Relaxed structures: Bi2O2Se

One point defect at a time was put into Bi2O2Se: O vacancy; Bi vacancy. The perfect cell has 25 atoms. Its lattice was held, and the atoms relaxed.

A neutral O vacancy in Bi2O2Se (I4/mmm), 25-atom cell, relaxed in PBEsol (VASP):
{"group": "I-4", "cell": {"a": 8.663, "c": 12.149}, "sites": [["Bi", "4e", 0, 0, 0.3536], ["Bi", "8g", 0.0982, 0.6964, 0.854], ["Bi", "8g", 0.1, 0.7002, 0.1458], ["O", "2c", 0, 0.5, 0.25], ["O", "8g", 0.1, 0.1985, 0.75], ["O", "8g", 0.1025, 0.1993, 0.2489], ["Se", "2a", 0, 0, 0], ["Se", "8g", 0.1037, 0.7017, 0.4996]]}

A neutral Bi vacancy in Bi2O2Se (I4/mmm), 25-atom cell, relaxed in PBEsol (VASP):
{"group": "I4", "cell": {"a": 8.663, "c": 12.149}, "sites": [["Bi", "2a", 0, 0, 0.9556], ["Bi", "8c", 0.0953, 0.7053, 0.448], ["Bi", "8c", 0.1101, 0.6988, 0.748], ["O", "4b", 0, 0.5, 0.3448], ["O", "8c", 0.0927, 0.2031, 0.8486], ["O", "8c", 0.1085, 0.212, 0.3568], ["Se", "2a", 0, 0, 0.5942], ["Se", "8c", 0.0976, 0.7029, 0.1023]]}
